Monoclinic B2Al2PSb2As from first principles

B2Al2PSb2As was modelled from Ga2Al2PAs3 (Fmm2; itself made from AlAs by substitution) by replacing 66.7% of the As by Sb in an ordered pattern, then replacing Ga by B.

How was it computed?
We optimised the atoms and lattice with plane-wave HSE06 in our DFT code, keeping the symmetry. We then ran the hybrid DD-RSH-CAM+SOC (our DFT code) on the result. For comparison we relaxed it with r2SCAN (our DFT code).

Computing times, on virtual CPUs of a shared AMD EPYC server
Method | k-points | One run
HSE06 (our DFT code) | 5×5×5 | 94 s on 2 CPUs
r2SCAN (our DFT code) | 5×5×5 | 54 s on 1 CPU
SCAN (GPAW) | 5×5×5 | not given
r2SCAN-L (VASP) | 5×5×5 | not given
DD-RSH-CAM+SOC (our DFT code) | 3×3×3 | 3.5 min on 2 CPUs
One run is the wall time to compute the 8-atom cell from scratch, at fixed geometry with those k-points, plus any analysis of its bands, orbitals and charges, which differs between methods. One run of DD-RSH-CAM+SOC (our DFT code) leaves out the run for its permittivity.

The formation energy's elemental references include orthorhombic P. DD-RSH-CAM is a range-separated dielectric-dependent hybrid on PBE, with full exact exchange at short range and a share 1/ε∞ at long range. Its range is here the published mean, and isn't fitted. By the cell's electronic permittivity in r2SCAN, 1/ε∞ is 8.5%.

What does the calculation predict?
Band gap (eV): HSE06 gives 0.94, r2SCAN gives 0.54, DD-RSH-CAM+SOC gives 0.73
Formation energy (eV/atom): HSE06 gives 0.017, r2SCAN gives 0.019
Volume per atom (Å³): HSE06 gives 19.76, r2SCAN gives 19.95
Harmonic-mean electron mass (m_e): r2SCAN gives 0.223

PBEsol in our DFT code disagrees on the band gap, giving 0.27 eV.

What is known of its stability?
At 0 K, HSE06 finds no imaginary vibration at the zone centre.

Where are the atoms?
{"space_group": "C2 (No. 5)", "abc_angstrom": [7.517, 11.126, 5.314], "angles": [90, 134.64, 90], "sites": [["Al", "4c", 0.2592, 0.2472, 0.553], ["P", "2a", 0, 0.6007, 0], ["B", "4c", 0.286, 0.0025, 0.0268], ["Sb", "2a", 0, 0.1112, 0], ["As", "2b", 0, 0.3972, 0.5], ["Sb", "2b", 0, 0.8913, 0.5]]}